Relaxed structures: YScInN3

Biaxial strain was applied to YScInN3 in the (001) plane. Positive strain is tensile. Indices refer to the conventional cell of the ordered crystal (Imm2). The atoms and the rest of the lattice relaxed, so that the only stress is the imposed one.

YScInN3 (Imm2), -0.5% biaxial strain in the (001) plane, relaxed in r2SCAN (VASP):
{"group": "Imm2", "cell": {"a": 3.31, "b": 4.704, "c": 9.92}, "sites": [["In", "2a", 0, 0, 0.3308], ["N", "2b", 0, 0.5, 0.0103], ["N", "2b", 0, 0.5, 0.3244], ["N", "2b", 0, 0.5, 0.6688], ["Sc", "2a", 0, 0, 0.6671], ["Y", "2a", 0, 0, 0.9985]]}

YScInN3 (Imm2), -0.5% biaxial strain in the (001) plane, relaxed in PBEsol (Quantum ESPRESSO):
{"group": "Imm2", "cell": {"a": 3.292, "b": 4.67, "c": 9.852}, "sites": [["In", "2a", 0, 0, 0.3307], ["N", "2b", 0, 0.5, 0.0127], ["N", "2b", 0, 0.5, 0.3243], ["N", "2b", 0, 0.5, 0.6677], ["Sc", "2a", 0, 0, 0.6665], ["Y", "2a", 0, 0, 0.998]]}

YScInN3 (Imm2), -1% biaxial strain in the (001) plane, relaxed in r2SCAN (VASP):
{"group": "Imm2", "cell": {"a": 3.294, "b": 4.68, "c": 9.95}, "sites": [["In", "2a", 0, 0, 0.3307], ["N", "2b", 0, 0.5, 0.0105], ["N", "2b", 0, 0.5, 0.3244], ["N", "2b", 0, 0.5, 0.6687], ["Sc", "2a", 0, 0, 0.6672], ["Y", "2a", 0, 0, 0.9984]]}

YScInN3 (Imm2), -1% biaxial strain in the (001) plane, relaxed in PBEsol (Quantum ESPRESSO):
{"group": "Imm2", "cell": {"a": 3.276, "b": 4.646, "c": 9.884}, "sites": [["In", "2a", 0, 0, 0.3305], ["N", "2b", 0, 0.5, 0.013], ["N", "2b", 0, 0.5, 0.3243], ["N", "2b", 0, 0.5, 0.6677], ["Sc", "2a", 0, 0, 0.6666], ["Y", "2a", 0, 0, 0.9979]]}

YScInN3 (Imm2), -1.5% biaxial strain in the (001) plane, relaxed in r2SCAN (VASP):
{"group": "Imm2", "cell": {"a": 3.277, "b": 4.657, "c": 9.981}, "sites": [["In", "2a", 0, 0, 0.3305], ["N", "2b", 0, 0.5, 0.0107], ["N", "2b", 0, 0.5, 0.3244], ["N", "2b", 0, 0.5, 0.6687], ["Sc", "2a", 0, 0, 0.6673], ["Y", "2a", 0, 0, 0.9983]]}

YScInN3 (Imm2), -1.5% biaxial strain in the (001) plane, relaxed in PBEsol (Quantum ESPRESSO):
{"group": "Imm2", "cell": {"a": 3.259, "b": 4.623, "c": 9.917}, "sites": [["In", "2a", 0, 0, 0.3303], ["N", "2b", 0, 0.5, 0.0133], ["N", "2b", 0, 0.5, 0.3243], ["N", "2b", 0, 0.5, 0.6676], ["Sc", "2a", 0, 0, 0.6667], ["Y", "2a", 0, 0, 0.9978]]}

YScInN3 (Imm2), -1.5% biaxial strain in the (001) plane, other dimensions held, relaxed in r2SCAN (VASP):
{"group": "Imm2", "cell": {"a": 3.277, "b": 4.657, "c": 9.892}, "sites": [["In", "2a", 0, 0, 0.331], ["N", "2b", 0, 0.5, 0.0103], ["N", "2b", 0, 0.5, 0.3243], ["N", "2b", 0, 0.5, 0.6688], ["Sc", "2a", 0, 0, 0.6672], ["Y", "2a", 0, 0, 0.9984]]}

YScInN3 (Imm2), -1.5% biaxial strain in the (001) plane, other dimensions held, relaxed in PBEsol (Quantum ESPRESSO):
{"group": "Imm2", "cell": {"a": 3.259, "b": 4.623, "c": 9.822}, "sites": [["In", "2a", 0, 0, 0.3308], ["N", "2b", 0, 0.5, 0.0127], ["N", "2b", 0, 0.5, 0.3241], ["N", "2b", 0, 0.5, 0.6677], ["Sc", "2a", 0, 0, 0.6666], ["Y", "2a", 0, 0, 0.9979]]}
